Relaxed structures: GaAlN2

In GaAlN2, every Al atom was replaced by Y or In. Each began in the structure of GaAlN2, and the atoms and the lattice relaxed within its symmetry.

GaAlN2 (P-4m2), relaxed in rSCAN (GPAW):
{"group": "P-4m2", "cell": {"a": 3.152, "c": 4.444}, "sites": [["Al", "1c", 0.5, 0.5, 0.5], ["Ga", "1a", 0, 0, 0], ["N", "2g", 0, 0.5, 0.2642]]}
